Trigonal Ti3Te2Se from first principles

This crystal was built from ZrTe (P-6m2) by replacing 33.3% of the Te by Se in an ordered pattern, then replacing Zr by Ti.

r2SCAN: meta-GGA DFT (our DFT code), gave the structure
HSE06: hybrid DFT (our DFT code), relaxed for itself
PBEsol: plane-wave DFT (our DFT code), relaxed for itself
RPA@r2SCAN: random-phase approximation (VASP), at the r2SCAN geometry

Computing times, on virtual CPUs of a shared AMD EPYC server
Method | k-points | One run
r2SCAN (our DFT code) | 7×7×7 | 49 s on 1 CPU
r2SCAN (VASP) | 7×7×7 | not given
PBEsol (our DFT code) | 7×7×7 | 22 s on 1 CPU
r2SCAN+SOC (our DFT code) | 7×7×7 | 82 s on 2 CPUs
HSE06 (our DFT code) | 7×7×7 | 2 min on 6 CPUs
HISS (our DFT code) | 7×7×7 | 69 s on 6 CPUs
RPA@r2SCAN (VASP) | n/a | not given
PBEsol+DMFT (w2dynamics) | 8×8×8 | not given
One run is the wall time to compute the 6-atom cell from scratch, at fixed geometry with those k-points, plus any analysis of its bands, orbitals and charges, which differs between methods. The RPA's time for a cell covers about twenty starts of its program, on the primitive cell and several k-meshes, which count as one run. DMFT's k-points and times are for primitive cells, which can have fewer atoms, and one run covers its bands and all the iterations of its loop.

The RPA's numerical error is about 5 meV per atom in a crystal with a clear gap and 15 in one without, or at times three times that, so it doesn't resolve smaller differences.

The crystal is trigonal (R32). Its primitive cell in extended XYZ format, in Å:
6
Lattice="3.595 0 3.5583 -1.7975 3.1134 3.5583 -1.7975 -3.1134 3.5583" pbc="T T T"
Ti -1.722 -3.07 3.558
Ti -0.076 0.044 3.558
Ti 0 -0.088 7.117
Se -1.798 -1.038 5.337
Te 0 2.076 5.384
Te 1.798 -1.038 5.291

Ti has 2 Se at 2.70 and 4 Te at 2.73 to 2.77 Å.

At 0 K, r2SCAN finds no imaginary vibration at the zone centre.

Property | Method and value
Formation energy (eV/atom) | r2SCAN gives −0.860, HSE06 gives −0.867, PBEsol gives −0.853, RPA@r2SCAN gives −0.873
Volume per atom (Å³) | r2SCAN gives 19.91, HSE06 gives 19.37, PBEsol gives 19.15
Bulk modulus (GPa) | HSE06 gives 109, PBEsol gives 107
Shear modulus (GPa) | HSE06 gives 72, PBEsol gives 72
Debye temperature from elasticity (K) | HSE06 gives 399, PBEsol gives 399
Highest TO phonon at Γ (cm⁻¹) | r2SCAN gives 284, HSE06 gives 299, PBEsol gives 294

It has no band gap in r2SCAN. It has none in HSE06 or HISS either. Dynamical mean-field theory (PBEsol+DMFT in w2dynamics; U = 3.7 eV and J = 0.57 eV on Ti d; a static U of 3 eV on Se p and 2 eV on Te p) describes the paramagnet at 600 K. Such results depend on U and J, and some true Mott insulators stay metals. The paramagnet is a Fermi liquid. It has a mass enhancement of 1.3 and no large unscreened d moment.